Relaxed structures: HfZr2O6

In HfZr2O6, every Zr atom was replaced by Ti, Sn or Ta. Each began in the structure of HfZr2O6, and the atoms and the lattice relaxed within its symmetry.

HfTi2O6 (P-3m1), unstable to distortion according to a learned potential, relaxed in PBEsol (VASP):
{"group": "P-3m1", "cell": {"a": 3.469, "c": 8.303}, "sites": [["Hf", "1a", 0, 0, 0], ["O", "2c", 0, 0, 0.2645], ["O", "2d", "1/3", "2/3", 0.4192], ["O", "2d", "1/3", "2/3", 0.9087], ["Ti", "2d", "1/3", "2/3", 0.6575]]}

HfSn2O6 (P-3m1), unstable to distortion according to a learned potential, relaxed in PBEsol (VASP):
{"group": "P-3m1", "cell": {"a": 3.527, "c": 9.069}, "sites": [["Hf", "1a", 0, 0, 0], ["O", "2c", 0, 0, 0.2456], ["O", "2d", "1/3", "2/3", 0.4164], ["O", "2d", "1/3", "2/3", 0.9172], ["Sn", "2d", "1/3", "2/3", 0.6682]]}

HfTa2O6 (P-3m1), held on the lattice of HfZr2O6, relaxed in PBEsol (VASP):
{"group": "P-3m1", "cell": {"a": 3.572, "c": 8.75}, "sites": [["Hf", "1a", 0, 0, 0], ["O", "2c", 0, 0, 0.255], ["O", "2d", "1/3", "2/3", 0.4059], ["O", "2d", "1/3", "2/3", 0.9104], ["Ta", "2d", "1/3", "2/3", 0.6546]]}
